Relaxed structures: NbSe2

A uniaxial stress strained NbSe2 along [11-20]. Positive strain is tensile. The atoms and the rest of the lattice relaxed, so that the only stress is the imposed one.

NbSe2 (P-3m1), relaxed in LDA (VASP):
{"group": "P-3m1", "cell": {"a": 3.408, "c": 6.066}, "sites": [["Nb", "1a", 0, 0, 0], ["Se", "2d", "1/3", "2/3", 0.2763]]}

NbSe2 (P-3m1), relaxed in optB88-vdW (CP2K):
{"group": "P-3m1", "cell": {"a": 3.511, "c": 6.354}, "sites": [["Nb", "1a", 0, 0, 0], ["Se", "2d", "1/3", "2/3", 0.2639]]}

NbSe2 (P-3m1), -2.4% uniaxial strain along [11-20], relaxed in r2SCAN+D3(BJ) (our DFT code):
{"group": "C2/m", "cell": {"a": 6.064, "b": 3.399, "c": 6.275, "beta": 90.71}, "sites": [["Nb", "2a", 0, 0, 0], ["Se", "4i", 0.1666, 0.5, 0.7354]]}

NbSe2 (P-3m1), -2.4% uniaxial strain along [11-20], relaxed in rVV10 (our DFT code):
{"group": "C2/m", "cell": {"a": 6.136, "b": 3.439, "c": 6.354, "beta": 90.75}, "sites": [["Nb", "2a", 0, 0, 0], ["Se", "4i", 0.1664, 0.5, 0.7329]]}

NbSe2 (P-3m1), -2.4% uniaxial strain along [11-20], relaxed in LDA (VASP):
{"group": "C2/m", "cell": {"a": 5.935, "b": 3.326, "c": 6.1, "beta": 90.7}, "sites": [["Nb", "2a", 0, 0, 0], ["Se", "4i", 0.1666, 0.5, 0.7231]]}

NbSe2 (P-3m1), -2.4% uniaxial strain along [11-20], relaxed in r2SCAN+rVV10 (our DFT code):
{"group": "C2/m", "cell": {"a": 6.076, "b": 3.404, "c": 6.31, "beta": 90.72}, "sites": [["Nb", "2a", 0, 0, 0], ["Se", "4i", 0.1666, 0.5, 0.7366]]}

NbSe2 (P-3m1), -2.4% uniaxial strain along [11-20], relaxed in HSE06+D3(BJ) (our DFT code):
{"group": "C2/m", "cell": {"a": 5.902, "b": 3.31, "c": 6.024, "beta": 90.75}, "sites": [["Nb", "2a", 0, 0, 0], ["Se", "4i", 0.1661, 0.5, 0.7216]]}

NbSe2 (P-3m1), -2.4% uniaxial strain along [11-20], relaxed in optB88-vdW (CP2K):
{"group": "C2/m", "cell": {"a": 6.113, "b": 3.426, "c": 6.394, "beta": 90.75}, "sites": [["Nb", "2a", 0, 0, 0], ["Se", "4i", 0.1663, 0.5, 0.7355]]}

NbSe2 (P-3m1), -1.2% uniaxial strain along [11-20], relaxed in r2SCAN+D3(BJ) (our DFT code):
{"group": "C2/m", "cell": {"a": 6.047, "b": 3.44, "c": 6.257, "beta": 90.35}, "sites": [["Nb", "2a", 0, 0, 0], ["Se", "4i", 0.1667, 0.5, 0.7357]]}

NbSe2 (P-3m1), -1.2% uniaxial strain along [11-20], relaxed in rVV10 (our DFT code):
{"group": "C2/m", "cell": {"a": 6.119, "b": 3.482, "c": 6.334, "beta": 90.38}, "sites": [["Nb", "2a", 0, 0, 0], ["Se", "4i", 0.1665, 0.5, 0.7331]]}

NbSe2 (P-3m1), -1.2% uniaxial strain along [11-20], relaxed in LDA (VASP):
{"group": "C2/m", "cell": {"a": 5.92, "b": 3.367, "c": 6.082, "beta": 90.35}, "sites": [["Nb", "2a", 0, 0, 0], ["Se", "4i", 0.1666, 0.5, 0.7233]]}

NbSe2 (P-3m1), -1.2% uniaxial strain along [11-20], relaxed in r2SCAN+rVV10 (our DFT code):
{"group": "C2/m", "cell": {"a": 6.058, "b": 3.446, "c": 6.29, "beta": 90.37}, "sites": [["Nb", "2a", 0, 0, 0], ["Se", "4i", 0.1666, 0.5, 0.7369]]}

NbSe2 (P-3m1), -1.2% uniaxial strain along [11-20], relaxed in HSE06+D3(BJ) (our DFT code):
{"group": "C2/m", "cell": {"a": 5.887, "b": 3.351, "c": 6.009, "beta": 90.34}, "sites": [["Nb", "2a", 0, 0, 0], ["Se", "4i", 0.1666, 0.5, 0.7219]]}

NbSe2 (P-3m1), -1.2% uniaxial strain along [11-20], relaxed in optB88-vdW (CP2K):
{"group": "C2/m", "cell": {"a": 6.096, "b": 3.469, "c": 6.374, "beta": 90.37}, "sites": [["Nb", "2a", 0, 0, 0], ["Se", "4i", 0.1665, 0.5, 0.7358]]}

NbSe2 (P-3m1), +1.2% uniaxial strain along [11-20], relaxed in r2SCAN+D3(BJ) (our DFT code):
{"group": "C2/m", "cell": {"a": 6.016, "b": 3.524, "c": 6.225, "beta": 90.33}, "sites": [["Nb", "2a", 0, 0, 0], ["Se", "4i", 0.1666, 0.5, 0.2634]]}

NbSe2 (P-3m1), +1.2% uniaxial strain along [11-20], relaxed in rVV10 (our DFT code):
{"group": "C2/m", "cell": {"a": 6.089, "b": 3.566, "c": 6.29, "beta": 90.36}, "sites": [["Nb", "2a", 0, 0, 0], ["Se", "4i", 0.1667, 0.5, 0.2664]]}

NbSe2 (P-3m1), +1.2% uniaxial strain along [11-20], relaxed in LDA (VASP):
{"group": "C2/m", "cell": {"a": 5.889, "b": 3.449, "c": 6.048, "beta": 90.34}, "sites": [["Nb", "2a", 0, 0, 0], ["Se", "4i", 0.1667, 0.5, 0.276]]}

NbSe2 (P-3m1), +1.2% uniaxial strain along [11-20], relaxed in r2SCAN+rVV10 (our DFT code):
{"group": "C2/m", "cell": {"a": 6.026, "b": 3.529, "c": 6.256, "beta": 90.32}, "sites": [["Nb", "2a", 0, 0, 0], ["Se", "4i", 0.1666, 0.5, 0.2623]]}

NbSe2 (P-3m1), +1.2% uniaxial strain along [11-20], relaxed in HSE06+D3(BJ) (our DFT code):
{"group": "C2/m", "cell": {"a": 5.862, "b": 3.433, "c": 5.978, "beta": 90.33}, "sites": [["Nb", "2a", 0, 0, 0], ["Se", "4i", 0.1667, 0.5, 0.2771]]}

NbSe2 (P-3m1), +1.2% uniaxial strain along [11-20], relaxed in optB88-vdW (CP2K):
{"group": "C2/m", "cell": {"a": 6.066, "b": 3.553, "c": 6.333, "beta": 90.35}, "sites": [["Nb", "2a", 0, 0, 0], ["Se", "4i", 0.1667, 0.5, 0.2636]]}

NbSe2 (P-3m1), +2.4% uniaxial strain along [11-20], relaxed in r2SCAN+D3(BJ) (our DFT code):
{"group": "C2/m", "cell": {"a": 6.002, "b": 3.566, "c": 6.21, "beta": 90.65}, "sites": [["Nb", "2a", 0, 0, 0], ["Se", "4i", 0.1666, 0.5, 0.2629]]}

NbSe2 (P-3m1), +2.4% uniaxial strain along [11-20], relaxed in rVV10 (our DFT code):
{"group": "C2/m", "cell": {"a": 6.076, "b": 3.609, "c": 6.271, "beta": 90.66}, "sites": [["Nb", "2a", 0, 0, 0], ["Se", "4i", 0.1666, 0.5, 0.2659]]}

NbSe2 (P-3m1), +2.4% uniaxial strain along [11-20], relaxed in LDA (VASP):
{"group": "C2/m", "cell": {"a": 5.875, "b": 3.49, "c": 6.029, "beta": 90.68}, "sites": [["Nb", "2a", 0, 0, 0], ["Se", "4i", 0.1667, 0.5, 0.2757]]}

NbSe2 (P-3m1), +2.4% uniaxial strain along [11-20], relaxed in r2SCAN+rVV10 (our DFT code):
{"group": "C2/m", "cell": {"a": 6.012, "b": 3.571, "c": 6.24, "beta": 90.65}, "sites": [["Nb", "2a", 0, 0, 0], ["Se", "4i", 0.1666, 0.5, 0.2618]]}

NbSe2 (P-3m1), +2.4% uniaxial strain along [11-20], relaxed in HSE06+D3(BJ) (our DFT code):
{"group": "C2/m", "cell": {"a": 5.847, "b": 3.473, "c": 5.964, "beta": 90.68}, "sites": [["Nb", "2a", 0, 0, 0], ["Se", "4i", 0.1667, 0.5, 0.2766]]}

NbSe2 (P-3m1), +2.4% uniaxial strain along [11-20], relaxed in optB88-vdW (CP2K):
{"group": "C2/m", "cell": {"a": 6.053, "b": 3.595, "c": 6.312, "beta": 90.68}, "sites": [["Nb", "2a", 0, 0, 0], ["Se", "4i", 0.1668, 0.5, 0.2633]]}

NbSe2 (P-3m1), +2.4% uniaxial strain along [11-20], other dimensions held, relaxed in r2SCAN+D3(BJ) (our DFT code):
{"group": "C2/m", "cell": {"a": 6.031, "b": 3.566, "c": 6.24, "beta": 90.0}, "sites": [["Nb", "2a", 0, 0, 0], ["Se", "4i", 0.1643, 0.5, 0.7388]]}

NbSe2 (P-3m1), +2.4% uniaxial strain along [11-20], other dimensions held, relaxed in rVV10 (our DFT code):
{"group": "C2/m", "cell": {"a": 6.104, "b": 3.609, "c": 6.315, "beta": 90.0}, "sites": [["Nb", "2a", 0, 0, 0], ["Se", "4i", 0.1642, 0.5, 0.7361]]}

NbSe2 (P-3m1), +2.4% uniaxial strain along [11-20], other dimensions held, relaxed in LDA (VASP):
{"group": "C2/m", "cell": {"a": 5.903, "b": 3.49, "c": 6.066, "beta": 90.0}, "sites": [["Nb", "2a", 0, 0, 0], ["Se", "4i", 0.1641, 0.5, 0.7263]]}

NbSe2 (P-3m1), +2.4% uniaxial strain along [11-20], other dimensions held, relaxed in r2SCAN+rVV10 (our DFT code):
{"group": "C2/m", "cell": {"a": 6.04, "b": 3.571, "c": 6.272, "beta": 90.0}, "sites": [["Nb", "2a", 0, 0, 0], ["Se", "4i", 0.1643, 0.5, 0.7399]]}

NbSe2 (P-3m1), +2.4% uniaxial strain along [11-20], other dimensions held, relaxed in HSE06+D3(BJ) (our DFT code):
{"group": "C2/m", "cell": {"a": 5.875, "b": 3.473, "c": 5.992, "beta": 90.0}, "sites": [["Nb", "2a", 0, 0, 0], ["Se", "4i", 0.1642, 0.5, 0.725]]}

NbSe2 (P-3m1), +2.4% uniaxial strain along [11-20], other dimensions held, relaxed in optB88-vdW (CP2K):
{"group": "C2/m", "cell": {"a": 6.081, "b": 3.595, "c": 6.353, "beta": 90.0}, "sites": [["Nb", "2a", 0, 0, 0], ["Se", "4i", 0.1642, 0.5, 0.7388]]}
